Computed properties of BaIrIn2 (R3m)

The starting structure is a calculated one from the Alexandria database (agm003181355).

We optimised the atoms and lattice with plane-wave r2SCAN in our DFT code, keeping the symmetry. We then ran the hybrid HSE06 (our DFT code) on the result. For comparison we relaxed it with PBEsol (our DFT code) and the machine-learned potential PET-MAD-S 1.6.

Computing times, on virtual CPUs of a shared AMD EPYC server
Method | k-points | One run
r2SCAN (our DFT code) | 10×10×10 | 2.3 min on 1 CPU
r2SCAN (VASP) | 10×10×10 | not given
PBEsol (our DFT code) | 10×10×10 | 64 s on 1 CPU
r2SCAN+SOC (our DFT code) | 10×10×10 | 1.8 min on 2 CPUs
HSE06 (our DFT code) | 10×10×10 | 57 s on 12 CPUs
HSEsol (our DFT code) | 10×10×10 | 60 s on 12 CPUs
PET-MAD-S 1.6 | n/a | under 1 s on 1 CPU
One run is the wall time to compute the 4-atom cell from scratch, at fixed geometry with those k-points, plus any analysis of its bands, orbitals and charges, which differs between methods.

The Fermi velocity is from interpolated bands, which at times puts it 10 to 20% too low. HSE06 tends to make a metal's bands too wide and its moments too large, so a GGA is often nearer to measurement. The density of states is a broadened average over interpolated bands, and can be 20% or more from the value at the Fermi level itself.

data_BaIrIn2
_symmetry_space_group_name_H-M 'R3m'
_symmetry_Int_Tables_number 160
_cell_length_a 4.678
_cell_length_b 4.678
_cell_length_c 18.069
_cell_angle_alpha 90
_cell_angle_beta 90
_cell_angle_gamma 120
loop_
_atom_site_label
_atom_site_fract_x
_atom_site_fract_y
_atom_site_fract_z
In1 0 0 0.4632
In2 0 0 0.2014
Ba1 0 0 0.9997
Ir1 0 0 0.8174

At 0 K, PBEsol finds no imaginary vibration at the zone centre.

Property | r2SCAN | HSE06 | PBEsol | PET-MAD-S 1.6
Formation energy (eV/atom) | −0.408 | n/a | −0.280 | −0.406
Volume per atom (Å³) | 28.54 | n/a | 27.54 | 28.36
Bulk modulus (GPa) | n/a | n/a | 57 | 53
Density of states at E_F (states/eV per atom) | 0.55 | 0.48 | 0.59 | n/a
Shear modulus (GPa) | n/a | n/a | 22 | 21
Debye temperature from elasticity (K) | n/a | n/a | 180 | 177
Highest phonon at Γ (cm⁻¹) | n/a | n/a | 170 | 168
Mean Fermi velocity (10⁵ m/s) | 4.3 | 4.9 | 4.0 | n/a

It has no band gap in r2SCAN, and the states at the Fermi level are mainly In p and Ir d. It has none in HSE06 or HSEsol either.